Trigonal CuSnNS from first principles

CuSnNS was built from CuHfNS (R-3m) by replacing Hf by Sn.

How was it computed?
r2SCAN: meta-GGA DFT (VASP), gave the structure
PET-OMat-S: machine-learned potential, relaxed for itself

Computing times, on virtual CPUs of a shared Intel Xeon server
Method | k-points | One run
r2SCAN (VASP) | 11×11×11 | 3.3 min on 16 CPUs
TASK (VASP) | 11×11×11 | 5.6 min on 12 CPUs
HSE06 (VASP) | 6×6×6 | 62 min on 16 CPUs
PET-OMat-S | n/a | under 1 s on 1 CPU
One run is the wall time to compute the 8-atom cell from scratch, at fixed geometry with those k-points, plus any analysis of its bands, orbitals and charges, which differs between methods.

A machine-learned potential finds that this structure, once disturbed, distorts and gains at least 85 meV per atom. The formation energy's elemental references include the S8 molecule. The density of states is a broadened average over interpolated bands, and can be 20% or more from the value at the Fermi level itself.

Where are the atoms?
The crystal is trigonal (R-3m). Its primitive cell in fractional coordinates:
a, b, c = 3.639, 3.639, 10.619 Å; α, β, γ = 99.87°, 90°, 120°
N 0.6957 0.3915 0.0872
N 0.3043 0.6085 0.9128
S 0.8871 0.7742 0.6613
S 0.1129 0.2258 0.3387
Cu 0.8108 0.6216 0.4324
Cu 0.1892 0.3784 0.5676
Sn 0.6222 0.2444 0.8666
Sn 0.3778 0.7556 0.1334

What is known of its stability?
At 0 K, PET-OMat-S finds it unstable against strain.

What does the calculation predict?
Method | Formation energy (eV/atom) | Volume per atom (Å³) | Density of states at E_F (states/eV per atom)
r2SCAN | −0.005 | 14.93 | 0.26
PET-OMat-S | 0.049 | 15.39 | n/a

It has no band gap in r2SCAN, and the states at the Fermi level are mainly Cu d and S p.